Relaxed structures: ZrSe3

In ZrSe3, one Se atom in 24 (site 1 of 3) was replaced by Mg or Cr. All runs used one cell of 32 atoms, in which the atoms and the lattice relaxed.

Mg substituting for Se (site 1 of 3) in ZrSe3 (P21/m), 1 in 24, relaxed in r2SCAN+rVV10:
32
Lattice="5.2922 7.5115 0.0647 5.2922 -7.5115 0.0647 -4.1953 0 -9.5938" pbc="T T T"
Mg 2.07 2.817 -9.491
Se -2.162 0.946 -7.997
Se 0.589 -2.809 -7.939
Se 3.13 -2.824 -7.933
Se 5.881 0.931 -7.874
Se 0.549 0.975 -7.877
Se 3.186 0.96 -7.887
Se 0.549 4.659 -7.877
Se 3.186 4.674 -7.887
Zr 1.837 -4.695 -6.383
Zr 1.839 -0.956 -6.372
Zr 1.839 6.589 -6.372
Zr 1.839 2.817 -6.237
Se -0.818 -0.873 -5.37
Se 4.474 -1.005 -5.305
Se 4.459 -4.695 -5.194
Se 4.483 2.817 -5.235
Se 1.805 -2.822 -4.337
Se 1.826 0.937 -4.281
Se 7.097 0.944 -4.273
Se 1.826 4.697 -4.281
Zr 4.463 0.83 -3.339
Zr 4.463 4.803 -3.339
Zr 4.439 -6.601 -3.232
Zr 4.439 -2.789 -3.232
Se 3.128 -4.695 -1.743
Se 0.412 -0.98 -1.725
Se 3.188 -0.919 -1.674
Se 5.704 -0.898 -1.66
Se 8.48 -0.959 -1.61
Se 4.354 2.817 -1.561
Se 5.48 -4.695 -1.505

Mg substituting for Se (site 1 of 3) in ZrSe3 (P21/m), 1 in 24, relaxed in rVV10:
32
Lattice="5.3899 7.5918 0.0659 5.3899 -7.5918 0.0659 -4.2741 0 -9.6578" pbc="T T T"
Se -2.204 0.954 -8.077
Se 3.186 -2.852 -8.011
Se 0.602 -2.837 -8.009
Se 3.242 0.964 -7.967
Se 3.242 4.729 -7.967
Se 5.992 0.939 -7.944
Se 0.558 0.977 -7.941
Se 0.558 4.717 -7.941
Zr 1.871 -4.745 -6.439
Zr 1.873 -0.967 -6.421
Zr 1.873 6.66 -6.421
Zr 1.875 2.847 -6.292
Se -0.835 -0.885 -5.408
Se 4.555 -1.013 -5.342
Se 4.568 2.847 -5.271
Se 4.542 -4.745 -5.234
Se 1.836 -2.856 -4.355
Se 1.863 0.95 -4.299
Se 7.226 0.958 -4.289
Se 1.863 4.744 -4.299
Zr 4.546 0.836 -3.343
Zr 4.546 4.857 -3.343
Zr 4.526 -6.674 -3.24
Zr 4.526 -2.816 -3.24
Se 3.18 -4.745 -1.76
Se 0.423 -0.992 -1.712
Se 3.245 -0.933 -1.658
Se 8.635 -0.965 -1.592
Se 5.813 -0.906 -1.646
Se 5.585 -4.745 -1.49
Se 4.393 2.847 -1.541
Mg 6.384 2.847 0.075

Cr substituting for Se (site 1 of 3) in ZrSe3 (P21/m), 1 in 24, spin-polarized, relaxed in r2SCAN+rVV10:
32
Lattice="5.2958 7.5128 0.158 5.2958 -7.5128 0.158 -4.3559 0 -9.6058" pbc="T T T"
Cr 1.917 2.817 -9.234
Se -2.238 0.953 -8.02
Se 0.577 -2.81 -7.896
Se 3.057 -2.831 -7.862
Se 0.534 0.982 -7.864
Se 0.534 4.652 -7.864
Se 3.127 0.966 -7.794
Se 3.127 4.669 -7.794
Se 5.873 0.932 -7.738
Zr 1.771 -4.695 -6.296
Zr 1.787 -0.946 -6.296
Zr 1.787 6.581 -6.296
Zr 1.777 2.817 -6.171
Se -0.889 -0.871 -5.366
Se 4.406 -1.007 -5.208
Se 4.375 -4.695 -5.099
Se 4.397 2.817 -5.13
Se 1.708 -2.814 -4.275
Se 1.726 0.942 -4.207
Se 1.726 4.692 -4.207
Se 7.004 0.936 -4.117
Zr 4.35 0.836 -3.229
Zr 4.35 4.798 -3.229
Zr 4.311 -6.597 -3.128
Zr 4.311 -2.794 -3.128
Se 0.259 -0.958 -1.705
Se 2.968 -4.695 -1.626
Se 3.044 -0.906 -1.595
Se 5.555 -0.92 -1.547
Se 4.51 2.817 -1.466
Se 5.337 -4.695 -1.421
Se 8.34 -0.972 -1.437

Cr substituting for Se (site 1 of 3) in ZrSe3 (P21/m), 1 in 24, spin-polarized, relaxed in rVV10:
32
Lattice="5.4007 7.5812 0.2091 5.4007 -7.5812 0.2091 -4.5321 0 -9.6959" pbc="T T T"
Cr 1.903 2.843 -9.222
Se -2.297 0.962 -8.109
Se 0.563 -2.835 -7.953
Se 3.104 -2.857 -7.9
Se 0.504 1.002 -7.924
Se 0.504 4.684 -7.924
Se 3.177 0.995 -7.829
Se 3.177 4.691 -7.829
Se 5.964 0.939 -7.743
Zr 1.77 -4.738 -6.328
Zr 1.793 -0.954 -6.334
Zr 1.793 6.64 -6.334
Zr 1.77 2.843 -6.182
Se -0.945 -0.884 -5.411
Se 4.456 -1.012 -5.201
Se 4.408 -4.738 -5.086
Se 4.433 2.843 -5.106
Se 1.685 -2.83 -4.281
Se 1.704 0.952 -4.193
Se 1.704 4.734 -4.193
Se 7.086 0.935 -4.072
Zr 4.37 0.833 -3.191
Zr 4.37 4.853 -3.191
Zr 4.32 -6.663 -3.09
Zr 4.32 -2.814 -3.09
Se 0.175 -0.956 -1.684
Se 2.907 -4.738 -1.611
Se 3.014 -0.903 -1.548
Se 5.576 -0.939 -1.475
Se 5.335 -4.738 -1.353
Se 4.72 2.843 -1.413
Se 8.415 -0.992 -1.339
